Relaxed structures: Rb2KMnF6

One point defect at a time was put into Rb2KMnF6: F vacancy (6-fold site); F vacancy (4-fold site); Rb vacancy. The perfect cell has 30 atoms. Its lattice was held, and the atoms relaxed.

Rb2KMnF6 (I4/m), spin-polarized, relaxed in r2SCAN:
{"group": "I4/m", "cell": {"a": 6.087, "c": 9.307}, "sites": [["F", "4e", 0, 0, 0.2732], ["F", "8h", 0.1576, 0.7377, 0.5], ["K", "2a", 0, 0, 0], ["Mn", "2b", 0, 0, 0.5], ["Rb", "4d", 0, 0.5, 0.25]]}

Rb2KMnF6 (I4/m), spin-polarized, relaxed in PBEsol:
{"group": "I4/m", "cell": {"a": 6.058, "c": 9.337}, "sites": [["F", "4e", 0, 0, 0.2721], ["F", "8h", 0.1514, 0.7334, 0.5], ["K", "2a", 0, 0, 0], ["Mn", "2b", 0, 0, 0.5], ["Rb", "4d", 0, 0.5, 0.25]]}

A neutral F vacancy (6-fold site) in Rb2KMnF6 (I4/m), 30-atom cell, spin-polarized, relaxed in r2SCAN:
29
Lattice="0 6.0865 0 6.0865 0 0 3.0433 -3.0433 -13.9603" pbc="T T T"
F 7.135 -1.616 -13.87
F 4.47 -1.049 -13.87
Mn 6.087 0 -13.891
F 7.703 1.049 -13.87
F 5.038 1.616 -13.87
F 6.087 0 -11.811
Rb 3.043 0 -11.636
Rb 6.087 3.043 -11.636
F 2.076 -1.377 -9.468
F 4.011 1.377 -9.468
F 7.464 2.076 -9.468
F 4.709 4.011 -9.468
K 6.087 0 -9.299
Mn 3.043 3.043 -9.156
F 3.043 3.043 -7.134
Rb 3.043 0 -7.038
Rb 6.087 3.043 -7.038
F 6.087 0 -6.764
F 4.46 -0.915 -4.66
Mn 6.087 0 -4.667
F 1.627 0.915 -4.66
F 5.172 1.627 -4.66
F 7.001 4.46 -4.66
K 3.043 3.043 -4.586
F 6.087 0 -2.56
Rb 3.043 0 -2.262
Rb 6.087 3.043 -2.262
F 3.043 3.043 -2.051
K 6.087 0 -0.114

A neutral F vacancy (6-fold site) in Rb2KMnF6 (I4/m), 30-atom cell, spin-polarized, relaxed in PBEsol:
29
Lattice="0 6.0576 0 6.0576 0 0 3.0288 -3.0288 -14.0053" pbc="T T T"
F 7.082 -1.632 -13.9
F 4.426 -1.025 -13.9
Mn 6.058 0 -13.93
F 7.69 1.025 -13.9
F 5.033 1.632 -13.9
F 6.058 0 -11.83
Rb 3.029 0 -11.697
Rb 6.058 3.029 -11.697
F 2.113 -1.362 -9.486
F 3.945 1.362 -9.486
F 7.42 2.113 -9.486
F 4.695 3.945 -9.486
K 6.058 0 -9.332
Mn 3.029 3.029 -9.189
F 3.029 3.029 -7.178
Rb 3.029 0 -7.017
Rb 6.058 3.029 -7.017
F 6.058 0 -6.811
F 4.414 -0.903 -4.685
Mn 6.058 0 -4.691
F 1.643 0.903 -4.685
F 5.155 1.643 -4.685
F 6.96 4.414 -4.685
K 3.029 3.029 -4.6
F 6.058 0 -2.572
Rb 3.029 0 -2.287
Rb 6.058 3.029 -2.287
F 3.029 3.029 -2.059
K 6.058 0 -0.15

A neutral F vacancy (4-fold site) in Rb2KMnF6 (I4/m), 30-atom cell, spin-polarized, relaxed in r2SCAN:
29
Lattice="0 6.0865 0 6.0865 0 0 3.0433 -3.0433 -13.9603" pbc="T T T"
F 5.968 -0.117 -11.869
Rb 3.081 0.104 -11.572
Rb 6.005 2.927 -11.614
F 3.092 3.174 -11.409
K 6.126 0.019 -9.32
F 4.079 1.518 -9.328
F 7.596 2.093 -9.343
Mn 3.081 3.095 -9.293
F 2.103 -1.41 -9.249
F 4.66 4.069 -9.249
F 3.062 3.04 -7.186
Rb 3.111 0.037 -6.973
Rb 6.154 3.081 -6.987
F 6.105 -0.003 -6.774
Mn 6.124 0.052 -4.667
F 1.617 1.026 -4.711
F 5.147 1.634 -4.711
F 4.553 -0.951 -4.617
K 3.082 3.063 -4.64
F 1.036 4.561 -4.632
F 6.135 0.13 -2.552
Rb 6.124 3.148 -2.388
Rb 2.962 -0.117 -2.346
F 2.925 2.926 -2.091
K 5.975 0.07 0
F 3.613 1.062 0
Mn 3.109 3.012 0
F 4.937 3.851 0
F 1.792 4.522 0

A neutral F vacancy (4-fold site) in Rb2KMnF6 (I4/m), 30-atom cell, spin-polarized, relaxed in PBEsol:
29
Lattice="0 6.0576 0 6.0576 0 0 3.0288 -3.0288 -14.0053" pbc="T T T"
F 5.933 -0.105 -11.977
Rb 3.055 0.062 -11.565
Rb 5.962 2.961 -11.633
F 3.085 3.176 -11.48
F 4.028 1.474 -9.377
F 7.513 2.103 -9.406
F 2.102 -1.369 -9.29
K 6.085 0.023 -9.341
Mn 3.055 3.078 -9.329
F 4.663 4.029 -9.289
F 3.026 3.018 -7.208
Rb 3.093 0.037 -6.992
Rb 6.122 3.066 -7.013
F 6.055 -0.011 -6.797
Mn 6.084 0.049 -4.676
F 1.635 1 -4.716
F 5.131 1.66 -4.715
K 3.057 3.051 -4.664
F 4.484 -0.926 -4.599
F 7.057 4.502 -4.629
F 6.114 0.147 -2.525
Rb 2.933 -0.068 -2.372
Rb 6.083 3.09 -2.441
F 2.904 2.923 -2.028
F 3.607 1.105 0
Mn 3.11 3.006 0
F 4.978 3.726 0
F 1.938 4.573 0
K 5.934 6.054 0

A neutral Rb vacancy in Rb2KMnF6 (I4/m), 30-atom cell, spin-polarized, relaxed in r2SCAN:
29
Lattice="0 6.0865 0 6.0865 0 0 3.0433 -3.0433 -13.9603" pbc="T T T"
K 3.038 3.041 -13.746
F 6.081 -0.002 -12.137
Rb 6.081 3.041 -11.627
F 3.038 3.041 -11.13
K 6.081 -0.002 -9.519
F 4.523 -1.942 -9.177
F 7.989 -1.62 -9.16
F 4.173 1.616 -9.16
F 7.639 1.938 -9.177
Mn 3.038 3.041 -9.22
F 3.038 3.041 -7.243
Rb 3.038 -0.002 -7.048
Rb 6.081 3.041 -6.998
F 6.081 -0.002 -6.784
F 4.484 -0.965 -4.661
Mn 6.081 -0.002 -4.654
F 1.592 0.961 -4.661
K 3.038 3.041 -4.653
F 5.118 1.595 -4.645
F 7.044 4.487 -4.645
F 6.081 -0.002 -2.521
Rb 3.038 -0.002 -2.312
Rb 6.081 3.041 -2.265
F 3.038 3.041 -2.056
F 4.121 1.54 -0.123
F 1.597 1.928 -0.142
Mn 3.038 3.041 -0.082
F 4.479 4.155 -0.142
F 1.954 4.543 -0.123

A neutral Rb vacancy in Rb2KMnF6 (I4/m), 30-atom cell, spin-polarized, relaxed in PBEsol:
29
Lattice="0 6.0576 0 6.0576 0 0 3.0288 -3.0288 -14.0053" pbc="T T T"
K 3.023 3.027 -13.791
F 6.052 -0.002 -12.169
Rb 6.052 3.027 -11.67
F 3.023 3.027 -11.171
K 6.052 -0.002 -9.547
Mn 3.023 3.027 -9.264
F 8.046 -1.536 -9.201
F 4.058 1.532 -9.201
F 7.526 2.019 -9.231
F 4.578 4.034 -9.231
F 3.023 3.027 -7.278
Rb 3.023 -0.002 -7.054
Rb 6.052 3.027 -7.019
F 6.052 -0.002 -6.809
F 4.443 -0.933 -4.672
Mn 6.052 -0.002 -4.666
F 1.604 0.93 -4.672
F 5.121 1.608 -4.661
K 3.023 3.027 -4.667
F 6.984 4.446 -4.661
F 6.052 -0.002 -2.524
Rb 3.023 -0.002 -2.315
Rb 6.052 3.027 -2.278
F 3.023 3.027 -2.057
F 4.036 1.477 -0.104
F 1.532 1.986 -0.134
Mn 3.023 3.027 -0.071
F 4.515 4.067 -0.134
F 2.011 4.577 -0.104
